Relaxed structures: Ga5Al3As6Sb2

One point defect at a time was put into Ga5Al3As6Sb2: As vacancy (site 6 of 6); Al-on-Sb antisite (next to 1 Al and 3 Ga). The perfect cell has 32 atoms. Its lattice was held, and the atoms relaxed.

A neutral As vacancy (site 6 of 6) in Ga5Al3As6Sb2 (Pm), 32-atom cell, spin-polarized, relaxed in r2SCAN:
31
Lattice="0 -8.1936 0 8.2014 0 0.0044 -4.0945 4.0968 11.5415" pbc="T T T"
Al -0.02 -4.078 0.122
Al -0.02 -0.019 0.122
Ga 4.41 -8.038 0.296
Ga 4.41 -4.253 0.296
As -0.17 -6.145 1.468
As -0.07 -2.048 1.545
As 4.176 -2.048 1.456
Ga 5.652 -6.145 2.364
Al 2.076 -2.048 2.775
Ga 6.078 -2.048 2.997
Al 1.585 -6.145 3.125
As 6.033 -4.215 4.179
As 2.107 -4.071 4.244
As 2.107 -0.025 4.244
As 6.033 0.118 4.179
Ga -0.068 -4.13 5.514
Ga -0.068 0.033 5.514
Al 4.126 -4.134 5.767
Al 4.126 0.037 5.767
Sb 0.006 -2.048 7.095
As 4.089 -2.048 7.148
Sb 0.081 2.048 7.154
As 4.146 2.048 7.246
Ga -2.13 -2.048 8.603
Ga 2.162 -2.048 8.697
Ga -2.019 2.048 8.693
Ga 2.178 2.048 8.754
As 2.158 -4.078 10.151
As 2.158 -0.019 10.151
Sb -1.89 -4.045 10.271
Sb -1.89 -0.052 10.271

A neutral As vacancy (site 6 of 6) in Ga5Al3As6Sb2 (Pm), 32-atom cell, spin-polarized, relaxed in PBEsol:
31
Lattice="0 -8.1823 0 8.1879 0 0.0027 -4.0902 4.0912 11.5098" pbc="T T T"
Al -0.014 -4.072 0.113
Al -0.014 -0.019 0.113
Ga 4.427 -7.974 0.348
Ga 4.427 -4.3 0.348
As 4.168 -2.046 1.422
As -0.195 -6.137 1.462
As -0.089 -2.046 1.544
Ga 5.598 -6.137 2.305
Al 2.074 -2.046 2.747
Ga 6.045 -2.046 2.991
Al 1.582 -6.137 3.109
As 6.014 -4.231 4.143
As 6.014 0.14 4.143
As 2.108 -4.059 4.233
As 2.108 -0.033 4.233
Ga -0.075 -4.129 5.473
Ga -0.075 0.038 5.473
Al 4.126 -4.136 5.756
Al 4.126 0.045 5.756
Sb -0.005 -2.046 7.065
As 4.081 -2.046 7.128
Sb 0.083 2.046 7.13
As 4.144 2.046 7.25
Ga -2.132 -2.046 8.585
Ga 2.152 -2.046 8.668
Ga -2.002 2.046 8.685
Ga 2.168 2.046 8.741
As 2.14 -4.067 10.122
As 2.14 -0.024 10.122
Sb -1.855 -4.032 10.267
Sb -1.855 -0.059 10.267

A neutral Al-on-Sb antisite (next to 1 Al and 3 Ga) in Ga5Al3As6Sb2 (Pm), 32-atom cell, relaxed in r2SCAN:
32
Lattice="0 -8.1936 0 8.2014 0 0.0044 -4.0945 4.0968 11.5415" pbc="T T T"
Ga 4.135 -4.097 0.015
Ga 4.217 0 0.057
Al 8.127 -4.097 0.164
Al 8.113 0 0.161
As 4.169 -6.139 1.446
As 4.169 -2.054 1.446
As -0.023 -6.148 1.536
As -0.023 -2.046 1.536
Al 2.102 -6.15 2.828
Al 2.102 -2.044 2.828
Ga 6.124 -6.155 2.944
Ga 6.124 -2.038 2.944
As 2.102 -4.097 4.209
As 2.114 0 4.223
As 6.113 -4.097 4.326
As 6.132 0 4.358
Ga 0.036 -4.097 5.571
Ga 0.066 0 5.597
Al 4.059 -4.097 5.739
Al 4.065 0 5.76
Sb 0.007 -2.053 7.2
As 4.028 -2.059 7.152
Sb 0.007 2.053 7.2
As 4.028 2.059 7.152
Ga -2.209 -1.957 8.591
Ga -2.209 1.957 8.591
Ga 2.137 -2.05 8.746
Ga 2.137 2.05 8.746
Sb -2.066 -4.097 10.134
Al -2.027 0 10.147
As 2.129 0 10.148
As 2.118 -4.097 10.16

A neutral Al-on-Sb antisite (next to 1 Al and 3 Ga) in Ga5Al3As6Sb2 (Pm), 32-atom cell, relaxed in PBEsol:
32
Lattice="0 -8.1823 0 8.1879 0 0.0027 -4.0902 4.0912 11.5098" pbc="T T T"
Ga 4.143 -4.091 0.011
Ga 4.214 0 0.051
Al 8.121 -4.091 0.159
Al 8.104 0 0.159
As 4.166 -6.13 1.433
As 4.166 -2.052 1.433
As -0.031 -6.139 1.535
As -0.031 -2.044 1.535
Al 2.099 -6.142 2.81
Al 2.099 -2.041 2.81
Ga 6.111 -6.15 2.94
Ga 6.111 -2.033 2.94
As 2.097 -4.091 4.191
As 2.111 0 4.207
As 6.102 -4.091 4.314
As 6.123 0 4.353
Ga 0.038 -4.091 5.554
Ga 0.071 0 5.584
Al 4.049 -4.091 5.721
Al 4.056 0 5.746
As 4.014 -2.057 7.134
As 4.014 2.057 7.134
Sb 0.001 -2.052 7.184
Sb 0.001 2.052 7.184
Ga -2.212 -1.949 8.572
Ga -2.212 1.949 8.572
Ga 2.127 -2.048 8.722
Ga 2.127 2.048 8.722
Sb -2.06 -4.091 10.101
As 2.113 -4.091 10.126
Al -2.024 0 10.13
As 2.123 0 10.115
